Relaxed structures: PtPdGe2

One point defect at a time was put into PtPdGe2: Pd vacancy; O interstitial. The perfect cell has 32 atoms. Its lattice was held, and the atoms relaxed.

A neutral Pd vacancy in PtPdGe2 (Pmn21), 32-atom cell, relaxed in PBEsol:
31
Lattice="0 5.7154 6.1352 0 -5.7154 6.1352 7.3047 -5.7154 0" pbc="T T T"
Ge 3.68 -3.204 0.525
Pt 1.826 -1.418 1.199
Pd 5.549 -4.296 1.882
Ge 0.042 -0.315 2.518
Ge 1.826 -2.515 3.591
Ge 5.482 -2.484 3.606
Pt 3.665 -4.269 4.196
Pt 7.296 -4.269 4.25
Pd 3.562 -7.122 4.949
Pd 0.091 4.309 4.949
Pd 0.001 -1.416 4.988
Pd 3.651 -1.416 4.988
Ge 5.448 -5.361 5.606
Ge 1.826 0.38 5.605
Ge 5.509 0.354 5.606
Ge 1.826 -5.248 5.717
Ge 0.128 -3.252 6.706
Ge 3.525 -3.252 6.706
Ge 7.277 -3.204 6.66
Pt 5.452 -7.152 7.319
Pt 1.826 -1.452 7.332
Pt 5.505 -1.437 7.319
Pd 5.408 -4.296 8.017
Pd 1.826 1.411 8.002
Ge 7.292 -6.095 8.679
Ge 3.61 -6.03 8.653
Ge 3.665 -0.38 8.679
Ge 1.826 -2.682 9.593
Ge 5.475 -2.484 9.741
Pt 7.292 -4.269 10.332
Pt 3.661 -4.269 10.385

A neutral O interstitial in PtPdGe2 (Pmn21), 32-atom cell, relaxed in PBEsol:
33
Lattice="0 5.7154 6.1352 0 -5.7154 6.1352 7.3047 -5.7154 0" pbc="T T T"
Ge 3.604 -3.257 0.57
Pt 1.857 -1.379 1.142
Pd 5.483 -4.265 1.91
Ge 7.285 -6.065 2.518
Ge 1.734 -2.389 3.609
Ge 5.465 -2.413 3.612
Pt 7.241 -4.212 4.22
Pt 3.625 -4.052 4.21
Pd 7.148 -7.046 4.946
Pd 7.262 -1.366 4.998
Pd 3.608 -1.293 4.951
Pd 4.077 -7.178 5.267
Ge 1.895 -5.36 5.509
Ge 5.425 -5.193 5.626
Ge 1.738 0.446 5.585
Ge 5.46 0.409 5.608
Ge 7.273 -8.945 6.599
Ge 3.594 -3.121 6.634
Ge 7.256 -3.119 6.68
Pt 1.697 -1.419 7.159
Pt 5.562 -7.13 7.43
Pt 5.379 -1.399 7.37
Pd 1.835 -4.307 7.973
Pd 5.421 -4.283 8.001
Pd 1.741 1.502 8.042
Ge 3.527 -0.163 8.473
Ge 3.653 -6.057 8.662
Ge 0.023 -0.349 8.709
Ge 1.685 -2.551 9.597
Ge 5.453 -2.537 9.708
O 2.759 -1.097 9.873
Pt 7.281 -4.235 10.348
Pt 3.588 -4.244 10.379
